Relaxed structures: WS2

Biaxial strain was applied to a sheet of WS2 in its plane. Positive strain is tensile. Only the atoms relaxed in the strained cells.

A sheet of WS2, -1.5% biaxial strain in its plane, relaxed in LDA (GPAW):
3
Lattice="3.0754 0 0 -1.5377 2.6633 0 0 0 16.1497" pbc="T T F"
S 1.538 0.888 6.498
W 0 1.776 8.075
S 1.538 0.888 9.652

A sheet of WS2, +1.5% biaxial strain in its plane, relaxed in LDA (GPAW):
3
Lattice="3.169 0 0 -1.5845 2.7445 0 0 0 16.1497" pbc="T T F"
S 1.585 0.915 6.533
W 0 1.83 8.075
S 1.585 0.915 9.617

A sheet of WS2, +3% biaxial strain in its plane, relaxed in LDA (GPAW):
3
Lattice="3.2159 0 0 -1.6079 2.785 0 0 0 16.1497" pbc="T T F"
S 1.608 0.928 6.549
W 0 1.857 8.075
S 1.608 0.928 9.601
